CaZnGe (F-43m)

CaZnGe was built from CaZnSn (F-43m) by replacing Sn by Ge.

The geometry is from PBEsol (our DFT code, 420 eV cutoff) under symmetry constraints. Values from the hybrid HSE06 (our DFT code) follow a separate relaxation.

Computing times, on virtual CPUs of a shared AMD EPYC server
Method | k-points | One run
PBEsol (our DFT code) | 11×11×11 | 17 s on 1 CPU
r2SCAN (our DFT code) | 11×11×11 | 37 s on 1 CPU
MS1 (VASP) | 11×11×11 | not given
HSE06 (our DFT code) | 9×9×9 | 56 s on 4 CPUs
HSE12 (our DFT code) | 9×9×9 | 56 s on 4 CPUs
One run is the wall time to compute the 3-atom cell from scratch, at fixed geometry with those k-points, plus any analysis of its bands, orbitals and charges, which differs between methods.

The plasma energy is the unscreened one, from the bands' slopes on the Fermi surface, which was sampled on a fine grid of its own, and not on the k-mesh. It is not the plasmon's energy, which is shifted by transitions between bands. Among metals that have been measured, Drude fits to optical data mostly come within 10% of such values for simple and noble metals. They are up to about 40% lower for transition metals and their compounds, and lower still for strongly correlated ones. The product ρλ of resistivity and mean free path follows from the Fermi surface alone, which was sampled on a fine grid of its own, and not on the k-mesh. It assumes one mean free path λ for all electrons, and gives neither ρ nor λ by itself. The smaller it is, the less resistivity a thin film's or wire's surfaces add. As a guide to real films it is rough: among metals that have been measured, fits to resistivity against thickness match it for some, and are larger for most, at times tenfold. HSE06 tends to make a metal's bands too wide and its moments too large, so a GGA is often nearer to measurement.

data_CaZnGe
_symmetry_space_group_name_H-M 'F-43m'
_symmetry_Int_Tables_number 216
_cell_length_a 6.327
_cell_length_b 6.327
_cell_length_c 6.327
_cell_angle_alpha 90
_cell_angle_beta 90
_cell_angle_gamma 90
loop_
_atom_site_label
_atom_site_fract_x
_atom_site_fract_y
_atom_site_fract_z
Ca1 0 0 0
Zn1 0.25 0.25 0.25
Ge1 0 0 0.5

Property | Method and value
Formation energy (eV/atom) | PBEsol gives −0.378, HSE06 gives −0.348
Volume per atom (Å³) | PBEsol gives 21.11, HSE06 gives 22.04
Drude plasma energy (mean over directions), in eV | PBEsol gives 1.88
Resistivity times mean free path, ρλ (mean over directions), in 10⁻¹⁶ Ω m² | PBEsol gives 72.6

It has no band gap in PBEsol, and the states at the Fermi level are mainly Ge p and Ca d. It has none in HSE06 or HSE12 either. With a finer grid through the Fermi surface, PBEsol gives a Drude plasma energy (mean over directions) of 1.92 eV.

At 0 K, PBEsol finds no imaginary vibration in a supercell of 192 atoms.